Relaxed structures: InP

Films of InP with (110) faces were cut to different thicknesses. Each has the bulk's composition, and bare surfaces. The in-plane lattice was held at the bulk's, and all atoms relaxed.

InP (Fm-3m), relaxed in PBE (GPAW):
{"group": "Fm-3m", "cell": {"a": 5.528}, "sites": [["In", "4a", 0, 0, 0], ["P", "4b", 0, 0, 0.5]]}

The (110) surface of InP (Fm-3m), 3.9 Å film, relaxed in PBE (GPAW):
4
Lattice="3.9087 0 0 0 5.5278 0 0 0 14.957" pbc="T T F"
P 1.954 0 6.367
In 1.954 2.764 6.957
In 0 0 8
P 0 2.764 8.59

The (110) surface of InP (Fm-3m), 5.9 Å film, relaxed in PBE (GPAW):
6
Lattice="3.9087 0 0 0 5.5278 0 0 0 16.914" pbc="T T F"
P 1.954 0 6.55
In 1.954 2.764 6.61
In 0 0 8.457
P 0 2.764 8.457
In 1.954 2.764 10.304
P 1.954 0 10.364

The (110) surface of InP (Fm-3m), 7.8 Å film, relaxed in PBE (GPAW):
8
Lattice="3.9087 0 0 0 5.5278 0 0 0 18.871" pbc="T T F"
P 1.954 0 6.439
In 1.954 2.764 6.714
In 0 0 8.209
P 0 2.764 8.5
P 1.954 0 10.371
In 1.954 2.764 10.662
In 0 0 12.157
P 0 2.764 12.432

The (110) surface of InP (Fm-3m), 9.8 Å film, relaxed in PBE (GPAW):
10
Lattice="3.9087 0 0 0 5.5278 0 0 0 20.828" pbc="T T F"
P 1.954 0 6.561
In 1.954 2.764 6.66
In 0 0 8.365
P 0 2.764 8.483
P 1.954 0 10.414
In 1.954 2.764 10.414
P 0 2.764 12.345
In 0 0 12.463
In 1.954 2.764 14.168
P 1.954 0 14.267
